NiIr2Cu21 (P2/m)

NiIr2Cu21 was derived from AgCu7 (Pmmm) by replacing 66.7% of the Ag by Ir in an ordered pattern, then replacing Ag by Ni.

The geometry is from r2SCAN (500 eV cutoff) under symmetry constraints. Values from the hybrid HSE06, the machine-learned potential PET-OMat-S and the hybrid HSE12 follow a separate relaxation.

Computing times, on virtual CPUs of a shared AMD EPYC server
Method | k-points | One run
r2SCAN | 7×5×3 | 3 min on 2 CPUs
r2SCAN+rVV10 | 7×5×3 | 1.9 min on 6 CPUs
HSE06 | 7×5×3 | 2.4 min on 16 CPUs
HSE12 | 7×5×3 | 2.5 min on 16 CPUs
PET-OMat-S | n/a | 1.3 s on 1 CPU
One run is the wall time to compute the 24-atom cell from scratch, at fixed geometry with those k-points, plus any analysis of its bands, orbitals and charges, which differs between methods.

The properties listed below are for a state with no moment on Ni. HSE06 tends to make a metal's bands too wide and its moments too large, so a GGA is often nearer to measurement. HSE12 tends to make a metal's bands too wide and its moments too large, so a GGA is often nearer to measurement. HSE12 is a refit of the screened hybrid HSE06, with more exact exchange. The density of states is a broadened average over interpolated bands, and can be 20% or more from the value at the Fermi level itself.

data_NiIr2Cu21
_symmetry_space_group_name_H-M 'P2/m'
_symmetry_Int_Tables_number 10
_cell_length_a 4.415
_cell_length_b 10.198
_cell_length_c 6.235
_cell_angle_alpha 90
_cell_angle_beta 90.32
_cell_angle_gamma 90
loop_
_atom_site_label
_atom_site_fract_x
_atom_site_fract_y
_atom_site_fract_z
Cu1 0.1664 0 0.1667
Cu2 0.5 0 0.5
Cu3 0.1666 0.2448 0.1679
Cu4 0.5 0.2484 0.5
Cu5 0.6663 0.1231 0.167
Cu6 0 0.1238 0.5
Cu7 0.6649 0.37 0.1711
Cu8 0 0.3724 0.5
Ir1 0.1686 0.5 0.1689
Ni1 0.5 0.5 0.5

Property | r2SCAN | HSE06 | PET-OMat-S | HSE12
Formation energy (eV/atom) | 0.045 | 0.065 | 0.040 | n/a
Volume per atom (Å³) | 11.69 | 12.12 | 12.05 | 12.13
Bulk modulus (GPa) | n/a | n/a | 157 | n/a
Density of states within 0.4 eV of E_F (states/eV per atom) | 0.50 | 0.35 | n/a | 0.30

It has no band gap in r2SCAN. It has none in HSE06 or HSE12 either.

At 0 K, PET-OMat-S finds no imaginary vibration in a supercell of 48 atoms. In r2SCAN it is unstable against its elements.